Orthorhombic LuAl2N3 from first principles

This crystal was built from ScIn2N3 (Imm2; itself made from InN by substitution) by replacing In by Al, then replacing Sc by Lu.

How was it computed?
Our DFT code relaxed the cell in r2SCAN, with our DFT code's soft PAW datasets, plane waves to 500 eV, Gaussian smearing of 0.02 eV. A copy was also relaxed with the hybrid HSE06 (our DFT code), PBEsol (our DFT code) and the machine-learned potential PET-OMat-S+D3(BJ).

Computing times, on virtual CPUs of a shared AMD EPYC server
Method | k-points | One run
r2SCAN (our DFT code) | 8×8×8 | 46 s on 1 CPU
PBEsol (our DFT code) | 8×8×8 | 31 s on 1 CPU
SCAN+rVV10 (VASP) | 8×8×8 | not given
r2SCAN+rVV10 (our DFT code) | 8×8×8 | 95 s on 2 CPUs
HSE06 (our DFT code) | 5×5×5 | 55 s on 1 CPU
HSEsol (our DFT code) | 5×5×5 | 50 s on 1 CPU
PET-OMat-S+D3(BJ) | n/a | under 1 s on 1 CPU
One run is the wall time to compute the 6-atom cell from scratch, at fixed geometry with those k-points, plus any analysis of its bands, orbitals and charges, which differs between methods. Semilocal runs correct the energies, forces and stresses of HSE06 (our DFT code) and HSEsol (our DFT code) for a coarse k-mesh, and a single run's time leaves them out.

The HSE06 k-mesh is coarse, which can put its gap about 0.05 eV off.

Where are the atoms?
Orthorhombic, Imm2 (No. 44), with a = 3.243 Å, b = 9.918 Å, c = 4.560 Å
N 4d (0, 0.185, 0.275), 2b (0, 1/2, 0.192)
Lu 2a (0, 0, 0.003)
Al 4d (0, 0.328, 0.002)

Lu has 4 N at 2.16 to 2.22 Å; Al has 4 N at 1.89 to 1.93 Å.

What does the calculation predict?
Property | r2SCAN | HSE06 | PBEsol | PET-OMat-S+D3(BJ)
Band gap (eV) | 2.65 | 3.29 | 2.13 | n/a
Formation energy (eV/atom) | −1.563 | −1.412 | −1.409 | −1.520
Volume per atom (Å³) | 12.22 | 12.26 | 12.20 | 12.16
Mean static permittivity | 9.6 | n/a | 10.2 | n/a
Bulk modulus (GPa) | n/a | 174 | 169 | 167
Harmonic-mean electron mass (m_e) | 0.486 | 0.469 | 0.462 | n/a
Harmonic-mean hole mass (m_e) | 1.58 | 1.46 | 1.58 | n/a
Long-wavelength refractive index | 2.27 | n/a | 2.39 | n/a
Shear modulus (GPa) | n/a | 72 | 66 | 79
Debye temperature from elasticity (K) | n/a | 496 | 475 | 516

In r2SCAN the gap is direct; the valence edge is mainly N p.

What is known of its stability?
At 0 K, r2SCAN finds no imaginary vibration at the zone centre.